Computed properties of RuRh4Ni5 (P3m1)

This crystal was derived from RuCo4Ni5 (P3m1; itself made from Co by substitution) by replacing Co by Rh.

Structure relaxed by PBEsol in our DFT code. Relaxed separately: the machine-learned potential PET-OMat-S and r2SCAN (VASP).

Computing times, on virtual CPUs of a shared AMD EPYC server
Method | k-points | One run
PBEsol (our DFT code) | 15×15×2 | 2.3 min on 1 CPU
r2SCAN (VASP) | 15×15×2 | not given
TM (VASP) | 15×15×2 | not given
PET-OMat-S | n/a | under 1 s on 1 CPU
One run is the wall time to compute the 10-atom cell from scratch, at fixed geometry with those k-points, plus any analysis of its bands, orbitals and charges, which differs between methods.

The density of states is a broadened average over interpolated bands, and can be 20% or more from the value at the Fermi level itself. The spins were started parallel, and another order may lie lower.

The crystal is trigonal (P3m1). Its primitive cell in extended XYZ format, in Å:
10
Lattice="2.6199 0 0 -1.31 2.2689 0 0 0 20.5119" pbc="T T T"
Rh 1.31 0.756 9.043
Rh 1.31 0.756 13.174
Rh 0 0 15.373
Rh 1.31 0.756 17.609
Ni 1.31 0.756 1.253
Ni 0 0 3.182
Ni 1.31 0.756 5.076
Ni 0 0 6.989
Ni 0 0 11.106
Ru 0 0 19.755

At 0 K, PET-OMat-S finds no imaginary vibration at the zone centre. In PBEsol it is unstable against its elements.

Property | PBEsol | PET-OMat-S | r2SCAN
Formation energy (eV/atom) | 0.101 | 0.094 | n/a
Spin moment per atom (μB) | 0.39 | n/a | 0.55
Volume per atom (Å³) | 12.19 | 12.65 | n/a
Bulk modulus (GPa) | n/a | 221 | n/a
Density of states at E_F (states/eV per atom) | 1.67 | n/a | 1.45

It has no band gap in PBEsol, and the states at the Fermi level are mainly Ni d and Rh d. The hybrid HISS in our DFT code has no result, as its electronic state failed the program's own checks. The hybrid HSE06 in our DFT code has no result, as its electronic state failed the program's own checks.